Relaxed structures: LaRhGe3

In LaRhGe3, every La atom was replaced by Na, Mg or Cd. Each began in the structure of LaRhGe3, and the atoms and the lattice relaxed within its symmetry.

MgRhGe3 (I4mm), held on the lattice of LaRhGe3, relaxed in PBEsol (GPAW):
{"group": "I4mm", "cell": {"a": 4.402, "c": 10.034}, "sites": [["Ge", "2a", 0, 0, 0.0127], ["Ge", "4b", 0, 0.5, 0.1638], ["Mg", "2a", 0, 0, 0.379], ["Rh", "2a", 0, 0, 0.7788]]}
